Cs2LiMn3F12 (R-3m)

The starting structure is that of Cs2LiCr3F12 (R-3m), with Cr replaced by Mn.

Method
VASP relaxed the atoms and the lattice in PBE+U, with PBE PAW potentials (Li_sv, F, Mn_pv, Cs_sv), a 520 eV cutoff, Gaussian smearing of 0.05 eV, U = 3.9 eV on Mn d and 4×4×4 k-points along the computed cell's own vectors. r2SCAN was run once at that geometry, with no U, from the same starting spins. The spins are collinear and spin–orbit coupling is left out, so no moment has an orbital part. An atom's moment is the part within a sphere round it, so the atoms' moments needn't add up to the cell's. In a test, such moments on V to Ni lay typically 0.2 to 0.4 μB from measured ordered moments. In a test, a search of spin orders like the one below ended with antiparallel spins for three in four known antiferromagnets, and with parallel ones for seven in eight ferromagnets.

Computing times, on virtual CPUs of a shared Intel Xeon server
Method | k-points | Work | Runs | Total CPU time
PBE+U (VASP) | 4×4×4 | 1 cell of 18 atoms, relaxed | 5 | 2.2 h
r2SCAN (VASP) | 4×4×4 | 1 cell of 18 atoms, fixed geometry | 1 | 92 min
A total includes any relaxation, mostly from another method's geometry, and further runs for band edges, spin states, other properties or references, whose cells and meshes can differ.

A machine-learned potential finds that the relaxed structure, once disturbed, distorts and gains about 8 meV per atom or more. The PBE+U formation energy is against the pure elements, each relaxed by the same method but with no U on Mn. It includes the fitted corrections of Wang et al. (2021) that the Materials Project uses: −0.462 eV for each F and −1.668 eV for each Mn. In a test on known compounds, such values lay typically 0.05 eV per atom from measured enthalpies, and over 0.18 in one case of ten. It doesn't show whether the crystal is stable against other compounds.

Structure
The crystal is trigonal (R-3m). Its 18-atom cell in extended XYZ format, in Å:
18
Lattice="3.7929 2.1898 5.8287 -3.7929 2.1898 5.8287 0 -4.3796 5.8287" pbc="T T T"
Li 0 0 0
F 2.328 1.344 9.174
F -2.306 -1.331 12.791
F 0 -2.688 9.174
F 0 2.663 12.791
F 2.306 -1.331 12.791
F -2.328 1.344 9.174
F -2.328 -1.344 8.312
F 2.306 1.331 4.695
F 0 2.688 8.312
F 0 -2.663 4.695
F -2.306 1.331 4.695
F 2.328 -1.344 8.312
Mn 1.896 1.095 2.914
Mn 0 -2.19 2.914
Mn -1.896 1.095 2.914
Cs 0 0 6.486
Cs 0 0 11

Spin moments in μB, in the same order of atoms:
PBE+U: 0.00 0.00 −0.01 0.00 −0.01 0.01 0.03 0.00 −0.01 0.00 −0.01 0.01 0.03 3.83 3.83 −3.81 0.00 0.00
r2SCAN: 0.00 0.00 0.01 0.00 0.01 −0.01 0.05 0.00 0.01 0.00 0.01 −0.01 0.05 3.74 3.74 −3.71 0.00 0.00

Results
Property | Method and value
Net spin moment of the 18-atom cell | PBE+U gives 4.00 μB, r2SCAN gives 4.00 μB
Formation energy | PBE+U gives −2.968 eV/atom
Volume | PBE+U gives 16.14 Å³ per atom

In PBE+U the state given has antiparallel spins that don't cancel, and a gap at the computed k-points. Its spins started with sizes of 5 μB on Mn. The crystal was first relaxed from a start with parallel spins, and one other pattern of signs was then tried at that geometry. That lay 4 meV per atom of Mn below the first state, so it was relaxed in its turn and is the one given. The first had parallel spins, with a net moment of 12.00 μB for this cell. So small a difference leaves the true order open. The relaxation kept the symmetry of the atoms and their starting spins. Any distortions of under 0.02 Å were then averaged out.